Crystal record: TaCu2Pd (Pmmn)

TaCu2Pd was derived from TaPt2Pd (Pmmn) by replacing Pt by Ni, then replacing Ni by Cu.

How was it computed?
VASP relaxed the cell in r2SCAN, with PBE PAW potentials (Cu, Pd, Ta_pv), a 500 eV cutoff, Gaussian smearing of 0.1 eV. A copy was also relaxed with the machine-learned potential PET-OMat-S.

Computing times, on virtual CPUs of a shared Intel Xeon server
Method | k-points | One run
r2SCAN (VASP) | 8×7×8 | not given
r2SCAN (GPAW) | 8×7×8 | 8.1 min on 8 CPUs
MS-PBEl (VASP) | 8×7×8 | not given
PET-OMat-S | n/a | under 1 s on 1 CPU
One run is the wall time to compute the 8-atom cell from scratch, at fixed geometry with those k-points, plus any analysis of its bands, orbitals and charges, which differs between methods.

The density of states is a broadened average over interpolated bands, and can be 20% or more from the value at the Fermi level itself.

Where are the atoms?
The crystal is orthorhombic (Pmmn). Its primitive cell in POSCAR format:
TaCu2Pd
1.0
4.4203 0 0
0 5.5234 0
0 0 4.5538
Pd Ta Cu
2 2 4
Direct
0.5 0 0.1657
0 0.5 0.8343
0.5 0.5 0.1562
0 0 0.8438
0.5 0.2484 0.6553
0 0.2516 0.3447
0.5 0.7516 0.6553
0 0.7484 0.3447

What does the calculation predict?
Method | Formation energy (eV/atom) | Volume per atom (Å³) | Bulk modulus (GPa) | Density of states within 0.4 eV of E_F (states/eV per atom)
r2SCAN | −0.092 | 13.90 | n/a | 0.46
PET-OMat-S | −0.105 | 14.14 | 170 | n/a

It has no band gap in r2SCAN.

What is known of its stability?
At 0 K, PET-OMat-S finds no imaginary vibration in a supercell of 64 atoms.